Relaxed structures: Cs2MnSe2

One point defect at a time was put into Cs2MnSe2: Mn vacancy; Se interstitial; F interstitial. The perfect cell has 30 atoms. Its lattice was held, and the atoms relaxed.

A neutral Mn vacancy in Cs2MnSe2 (Ibam), 30-atom cell, spin-polarized, not the ground state, relaxed in r2SCAN:
{"group": "C2", "cell": {"a": 10.177, "b": 14.485, "c": 15.538, "beta": 102.52}, "sites": [["Cs", "4c", 0.0048, 0.4017, 0.1415], ["Cs", "4c", 0.0326, 0.5941, 0.6324], ["Cs", "4c", 0.1208, 0.8926, 0.1633], ["Cs", "4c", 0.1517, 0.0969, 0.6991], ["Cs", "4c", 0.1859, 0.8911, 0.4608], ["Cs", "4c", 0.2307, 0.1246, 0.9703], ["Mn", "2b", 0, 0.2437, 0.5], ["Mn", "4c", 0.16, 0.2459, 0.3368], ["Mn", "4c", 0.1757, 0.7548, 0.8272], ["Se", "4c", 0.0096, 0.6539, 0.1572], ["Se", "4c", 0.0416, 0.3394, 0.6422], ["Se", "4c", 0.1362, 0.1513, 0.1966], ["Se", "4c", 0.1457, 0.8458, 0.6853], ["Se", "4c", 0.199, 0.1468, 0.4767], ["Se", "4c", 0.217, 0.8642, 0.9509]]}

A neutral Mn vacancy in Cs2MnSe2 (Ibam), 30-atom cell, spin-polarized, not the ground state, relaxed in PBEsol:
{"group": "C2", "cell": {"a": 9.982, "b": 14.253, "c": 15.252, "beta": 102.64}, "sites": [["Cs", "4c", 0.0066, 0.4011, 0.1428], ["Cs", "4c", 0.0344, 0.5951, 0.633], ["Cs", "4c", 0.1197, 0.8924, 0.1617], ["Cs", "4c", 0.1483, 0.0972, 0.6984], ["Cs", "4c", 0.1892, 0.8897, 0.4624], ["Cs", "4c", 0.2335, 0.1245, 0.972], ["Mn", "2b", 0, 0.2433, 0.5], ["Mn", "4c", 0.1612, 0.2459, 0.3358], ["Mn", "4c", 0.1736, 0.7549, 0.8273], ["Se", "4c", 0.0141, 0.654, 0.1601], ["Se", "4c", 0.0387, 0.3399, 0.6405], ["Se", "4c", 0.1341, 0.1524, 0.1962], ["Se", "4c", 0.1447, 0.8453, 0.685], ["Se", "4c", 0.1969, 0.1462, 0.4751], ["Se", "4c", 0.2189, 0.8647, 0.9505]]}

A neutral Se interstitial in Cs2MnSe2 (Ibam), 30-atom cell, spin-polarized, not the ground state, relaxed in r2SCAN:
31
Lattice="3.7954 -7.2423 -3.3893 -3.7954 -7.2423 3.3893 -7.5909 0 -13.5573" pbc="T T T"
Mn -3.722 -7.31 -15.279
Cs -6.537 -5.212 -13.778
Se -5.132 -8.639 -13.556
Mn -3.551 -7.377 -12.048
Se -4.274 -5.156 -11.267
Se -5.975 -13.196 -10.333
Se -10.021 -8.77 -10.159
Cs -8.937 -5.03 -10.247
Cs -6.307 -9.488 -10.063
Se -2.504 -8.564 -10.05
Cs -4.919 -2.102 -10.06
Se -5.619 -5.855 -9.415
Mn -3.827 -7.279 -8.256
Cs -1.22 -9.436 -6.666
Cs -2.567 -2.23 -6.689
Se -5.08 -8.774 -6.615
Se -2.409 -5.909 -6.621
Cs -4.872 -12.458 -6.509
Cs -6.389 -4.936 -6.306
Mn -3.763 -7.34 -4.952
Se 2.466 -5.936 -3.391
Cs -2.484 -12.424 -3.285
Cs 1.282 -9.478 -3.335
Se -2.391 -8.758 -3.295
Cs -1.267 -5.187 -3.337
Se -1.358 -1.535 -3.33
Se -5.077 -5.939 -3.242
Mn -3.766 -7.396 -1.604
Se -2.469 -5.945 0.043
Cs -1.19 -9.477 0.081
Mn -3.777 -7.376 1.733

A neutral Se interstitial in Cs2MnSe2 (Ibam), 30-atom cell, spin-polarized, not the ground state, relaxed in PBEsol:
31
Lattice="3.7191 -7.1263 -3.3287 -3.7191 -7.1263 3.3287 -7.4381 0 -13.315" pbc="T T T"
Mn -3.663 -7.196 -14.994
Cs -6.401 -5.144 -13.534
Se -5.05 -8.518 -13.321
Mn -3.478 -7.315 -11.827
Se -4.091 -5.08 -11.17
Se -5.885 -12.967 -10.135
Cs -8.771 -4.973 -10.05
Se -9.816 -8.624 -9.96
Cs -6.153 -9.289 -9.88
Se -2.449 -8.44 -9.852
Cs -4.838 -2.096 -9.913
Se -5.46 -5.683 -9.264
Mn -3.759 -7.129 -8.12
Cs -1.228 -9.269 -6.551
Cs -2.495 -2.183 -6.571
Se -4.993 -8.609 -6.508
Se -2.355 -5.811 -6.491
Cs -4.772 -12.269 -6.363
Cs -6.25 -4.89 -6.196
Mn -3.692 -7.218 -4.863
Cs 1.261 -9.316 -3.279
Se 2.408 -5.844 -3.325
Cs -1.27 -5.116 -3.266
Se -1.333 -1.516 -3.261
Cs -2.412 -12.238 -3.219
Se -2.354 -8.627 -3.237
Se -4.969 -5.837 -3.173
Mn -3.693 -7.284 -1.569
Cs -1.201 -9.323 0.084
Se -2.424 -5.85 0.051
Mn -3.705 -7.261 1.71

A neutral F interstitial in Cs2MnSe2 (Ibam), 30-atom cell, spin-polarized, not the ground state, relaxed in r2SCAN:
{"group": "C2", "cell": {"a": 10.177, "b": 14.485, "c": 15.538, "beta": 102.52}, "sites": [["Cs", "4c", 0.0269, 0.7342, 0.6335], ["Cs", "4c", 0.0295, 0.9366, 0.1339], ["Cs", "4c", 0.1319, 0.2346, 0.6892], ["Cs", "4c", 0.1428, 0.4411, 0.1929], ["Cs", "4c", 0.189, 0.2607, 0.9676], ["Cs", "4c", 0.1917, 0.4378, 0.4707], ["F", "2a", 0, 0.7843, 0], ["Mn", "2a", 0, 0.6422, 0], ["Mn", "2b", 0, 0.0823, 0.5], ["Mn", "4c", 0.165, 0.5928, 0.8326], ["Mn", "4c", 0.1652, 0.085, 0.331], ["Se", "4c", 0.0349, 0.9875, 0.6432], ["Se", "4c", 0.0559, 0.672, 0.1648], ["Se", "4c", 0.1333, 0.1877, 0.1914], ["Se", "4c", 0.1373, 0.4866, 0.6958], ["Se", "4c", 0.1946, 0.5268, 0.9854], ["Se", "4c", 0.2012, 0.1798, 0.4752]]}

A neutral F interstitial in Cs2MnSe2 (Ibam), 30-atom cell, spin-polarized, not the ground state, relaxed in PBEsol:
{"group": "C2", "cell": {"a": 9.982, "b": 14.253, "c": 15.252, "beta": 102.64}, "sites": [["Cs", "4c", 0.0283, 0.7337, 0.6343], ["Cs", "4c", 0.0325, 0.9379, 0.1351], ["Cs", "4c", 0.1294, 0.2344, 0.6885], ["Cs", "4c", 0.1414, 0.4409, 0.1922], ["Cs", "4c", 0.1896, 0.2587, 0.969], ["Cs", "4c", 0.1943, 0.4391, 0.4721], ["F", "2a", 0, 0.7847, 0], ["Mn", "2a", 0, 0.6417, 0], ["Mn", "2b", 0, 0.0828, 0.5], ["Mn", "4c", 0.163, 0.5927, 0.8329], ["Mn", "4c", 0.166, 0.0854, 0.3309], ["Se", "4c", 0.0342, 0.9877, 0.6432], ["Se", "4c", 0.0579, 0.6717, 0.1653], ["Se", "4c", 0.1342, 0.1874, 0.1909], ["Se", "4c", 0.1358, 0.4873, 0.6954], ["Se", "4c", 0.1932, 0.5255, 0.9853], ["Se", "4c", 0.201, 0.1805, 0.4751]]}
